Relaxed structures: HfZrSi2O8

One point defect at a time was put into HfZrSi2O8: O vacancy (site 4 of 4); Si vacancy; Zr-on-Si antisite. The perfect cell has 36 atoms. Its lattice was held, and the atoms relaxed.

HfZrSi2O8 (C2/m), relaxed in PBEsol:
{"group": "C2/m", "cell": {"a": 15.114, "b": 3.043, "c": 6.851, "beta": 90.26}, "sites": [["Hf", "2a", 0, 0, 0], ["O", "4i", 0.0203, 0, 0.7055], ["O", "4i", 0.0918, 0.5, 0.0422], ["O", "4i", 0.1305, 0.5, 0.4222], ["O", "4i", 0.2213, 0, 0.1729], ["Si", "4i", 0.1752, 0.5, 0.2121], ["Zr", "2d", 0, 0.5, 0.5]]}

A neutral O vacancy (site 4 of 4) in HfZrSi2O8 (C2/m), 36-atom cell, relaxed in PBEsol:
35
Lattice="0.6663 0 -6.8189 7.5247 -4.5642 0.701 -7.5247 -4.5642 -0.701" pbc="T T T"
Hf 0.733 -6.074 -6.769
Hf 0.733 -3.055 -6.769
O 1.935 -7.707 -6.407
O 1.935 -1.422 -6.407
O -3.643 -4.564 -6.087
Hf 8.002 -4.564 -6.047
Si -4.408 -6.055 -5.887
Si -4.408 -3.074 -5.887
O 3.719 -6.092 -5.508
O 3.719 -3.036 -5.508
Si 2.939 -4.564 -5.292
O 0.235 -6.093 -4.802
O 0.235 -3.035 -4.802
O 7.652 -4.564 -4.063
O 2.375 -7.636 -3.772
O 2.412 -4.564 -3.771
O 2.375 -1.492 -3.772
Zr 0.417 -4.564 -3.382
Zr 0.385 -7.608 -3.329
Zr 0.385 -1.52 -3.329
O -1.637 -7.554 -3.048
O -1.593 -4.564 -3.031
O -1.637 -1.574 -3.048
O -7.076 -4.564 -2.618
O 0.61 -6.071 -1.915
O 0.61 -3.057 -1.915
Si -2.451 -4.564 -1.687
O -3.219 -6.06 -1.522
O -3.219 -3.068 -1.522
Si 5.041 -6.122 -1
Si 5.041 -3.006 -1
O 4.387 -4.564 -0.8
O -1.388 -7.503 -0.384
O -1.311 -4.564 -0.404
O -1.388 -1.626 -0.384

A neutral O vacancy (site 4 of 4) in HfZrSi2O8 (C2/m), 36-atom cell, relaxed in r2SCAN:
35
Lattice="0.7704 0 -6.8295 7.2973 -4.5658 0.5649 -7.2973 -4.5658 -0.5649" pbc="T T T"
Hf 0.841 -6.074 -6.786
Hf 0.841 -3.057 -6.786
O 2.044 -7.696 -6.384
O 2.044 -1.436 -6.384
Hf 7.906 -4.566 -6.202
O -3.343 -4.566 -5.918
Si -4.091 -6.061 -5.719
Si -4.091 -3.071 -5.719
O 3.81 -6.092 -5.462
O 3.81 -3.04 -5.462
Si 3.041 -4.566 -5.263
O 0.285 -6.096 -4.823
O 0.285 -3.035 -4.823
O 7.495 -4.566 -4.222
O 2.436 -7.634 -3.765
O 2.453 -4.566 -3.773
O 2.436 -1.498 -3.765
Zr 0.444 -4.566 -3.399
Zr 0.43 -7.61 -3.344
Zr 0.43 -1.521 -3.344
O -1.602 -7.563 -3.059
O -1.602 -1.569 -3.059
O -1.574 -4.566 -3.048
O -6.801 -4.566 -2.489
O 0.635 -6.072 -1.919
O 0.635 -3.059 -1.919
Si -2.433 -4.566 -1.712
O -3.18 -6.066 -1.538
O -3.18 -3.066 -1.538
Si 4.838 -6.12 -1.161
Si 4.838 -3.011 -1.161
O 4.185 -4.566 -0.958
O -1.364 -7.52 -0.419
O -1.296 -4.566 -0.435
O -1.364 -1.612 -0.419

A neutral Si vacancy in HfZrSi2O8 (C2/m), 36-atom cell, spin-polarized, relaxed in PBEsol:
35
Lattice="0.6663 0 -6.8189 7.5247 -4.5642 0.701 -7.5247 -4.5642 -0.701" pbc="T T T"
O 1.942 -4.564 -6.471
O 2.056 -7.617 -6.448
O 2.056 -1.512 -6.448
O -3.621 -4.564 -6.065
Si -4.288 -6.06 -5.911
Si -4.288 -3.069 -5.911
O 4.366 -6.508 -5.513
O 4.366 -2.621 -5.513
O 0.08 -6.097 -4.874
O 0.08 -3.031 -4.874
O 7.79 -4.564 -4.122
O 2.408 -7.421 -3.852
O 2.408 -1.708 -3.852
Zr -0.218 -4.564 -3.59
Zr 0.392 -7.587 -3.423
Zr 0.392 -1.541 -3.423
O -1.632 -7.52 -3.005
O -2.098 -4.564 -2.995
O 1.868 -4.564 -2.993
O -1.632 -1.609 -3.005
O -6.94 -4.564 -2.728
O 0.397 -5.989 -2.078
O 0.397 -3.14 -2.078
Si -2.624 -4.564 -1.476
O -3.284 -6.141 -1.381
O -3.284 -2.987 -1.381
Si 5.058 -6.063 -0.932
Si 5.058 -3.065 -0.932
O 4.349 -4.564 -0.835
Hf -7.517 -4.564 -0.714
O -1.288 -7.619 -0.431
O -1.386 -4.564 -0.381
O -1.288 -1.51 -0.431
Hf 0.119 -6.045 -0.012
Hf 0.119 -3.084 -0.012

A neutral Si vacancy in HfZrSi2O8 (C2/m), 36-atom cell, spin-polarized, relaxed in r2SCAN:
35
Lattice="0.7704 0 -6.8295 7.2973 -4.5658 0.5649 -7.2973 -4.5658 -0.5649" pbc="T T T"
O 2.049 -4.566 -6.457
O 2.147 -7.622 -6.399
O 2.147 -1.51 -6.399
O -3.356 -4.566 -5.837
Si -4.027 -6.043 -5.698
Si -4.027 -3.089 -5.698
O 4.401 -6.498 -5.363
O 4.401 -2.634 -5.363
O 0.165 -6.089 -4.893
O 0.165 -3.043 -4.893
O 7.626 -4.566 -4.273
O 2.451 -7.411 -3.792
O 2.451 -1.72 -3.792
Zr -0.137 -4.566 -3.584
Zr 0.4 -7.586 -3.425
Zr 0.4 -1.545 -3.425
O 2.15 -4.566 -3.257
O -2.021 -4.566 -3.054
O -1.625 -7.533 -3.049
O -1.625 -1.599 -3.049
O -6.696 -4.566 -2.583
O 0.477 -5.989 -2.089
O 0.477 -3.142 -2.089
Si -2.586 -4.566 -1.555
O -3.23 -6.13 -1.393
O -3.23 -3.001 -1.393
Si 4.849 -6.082 -1.117
Si 4.849 -3.05 -1.117
O 4.161 -4.566 -0.983
O -1.278 -7.616 -0.477
O -1.35 -4.566 -0.451
O -1.278 -1.516 -0.477
Hf 0.129 -6.043 -0.034
Hf 0.129 -3.089 -0.034
Hf 7.288 -4.566 0.553

A neutral Zr-on-Si antisite in HfZrSi2O8 (C2/m), 36-atom cell, relaxed in PBEsol:
36
Lattice="0.6663 0 -6.8189 7.5247 -4.5642 0.701 -7.5247 -4.5642 -0.701" pbc="T T T"
O 2.011 -7.623 -6.393
O 2.007 -4.564 -6.446
O 2.011 -1.506 -6.393
O -3.619 -4.564 -6.008
Si -4.372 -5.997 -5.796
Si -4.372 -3.132 -5.796
O 4.159 -6.451 -5.304
O 4.159 -2.677 -5.304
Zr 3.559 -4.564 -5.068
O 0.142 -6.076 -4.854
O 0.142 -3.052 -4.854
O 7.584 -4.564 -4.179
O 2.258 -7.631 -3.776
O 2.258 -1.497 -3.776
O 2.381 -4.564 -3.628
Zr 0.242 -7.61 -3.448
Zr 0.32 -4.564 -3.435
Zr 0.242 -1.519 -3.448
O -1.789 -7.692 -3.061
O -1.675 -4.564 -3.083
O -1.789 -1.437 -3.061
O -7.071 -4.564 -2.714
O 0.45 -6.108 -2.012
O 0.45 -3.02 -2.012
Si -2.487 -4.564 -1.709
O -3.223 -6.066 -1.539
O -3.223 -3.062 -1.539
Si 4.996 -6.099 -0.95
Si 4.996 -3.029 -0.95
Hf -7.519 -4.564 -0.738
O 4.249 -4.564 -0.619
O -1.354 -7.597 -0.426
O -1.349 -4.564 -0.438
O -1.354 -1.532 -0.426
Hf 0.023 -6.076 -0.015
Hf 0.023 -3.052 -0.015
